Monoclinic SrGdO4 from first principles

SrGdO4 was derived from SrLaO4 (Cm) by replacing La by Gd.

Structure relaxed by PBEsol in our DFT code. Relaxed separately: the machine-learned potential MACE-MPA-0 and r2SCAN (our DFT code).

Computing times, on virtual CPUs of a shared AMD EPYC server
Method | k-points | One run
PBEsol (our DFT code) | 10×10×5 | 2.3 min on 1 CPU
r2SCAN (our DFT code) | 10×10×5 | 2.5 min on 1 CPU
TM (VASP) | 10×10×5 | not given
HSE06 (our DFT code) | 8×8×4 | 3.3 min on 4 CPUs
MACE-MPA-0 | n/a | under 1 s on 1 CPU
One run is the wall time to compute the 6-atom cell from scratch, at fixed geometry with those k-points, plus any analysis of its bands, orbitals and charges, which differs between methods.

PBEsol: Without U the 4f levels lie too near the Fermi level. r2SCAN: Without U the 4f levels lie too near the Fermi level. The density of states is a broadened average over interpolated bands, and can be 20% or more from the value at the Fermi level itself. Bulk SrGdO4 was computed with parallel spins. At its relaxed geometry under PBEsol, the lower of two antiparallel starts ends about 65 meV per magnetic atom higher, and no other order was tried.

{"space_group": "Cm (No. 8)", "abc_angstrom": [6.788, 3.897, 6.713], "angles": [90, 96.29, 90], "sites": [["O", "2a", 0.9536, 0, 0.6116], ["O", "2a", 0.6526, 0, 0.8962], ["O", "2a", 0.391, 0, 0.2488], ["O", "2a", 0.2301, 0, 0.3512], ["Sr", "2a", 0.9961, 0, 0.0033], ["Gd", "2a", 0.6182, 0, 0.5739]]}

At 0 K, PBEsol finds no imaginary vibration at the zone centre.

Property | PBEsol | MACE-MPA-0 | r2SCAN
Band gap (eV) | 0.00 | n/a | 0.22
Formation energy (eV/atom) | −2.402 | −2.517 | −2.507
Spin moment per atom (μB) | 1.00 | n/a | 1.00
Volume per atom (Å³) | 14.71 | 15.63 | 15.39
Bulk modulus (GPa) | 77 | 72 | 74
Density of states at E_F (states/eV per atom) | 0.51 | n/a | n/a

It has no band gap in PBEsol, and the states at the Fermi level are mainly O p.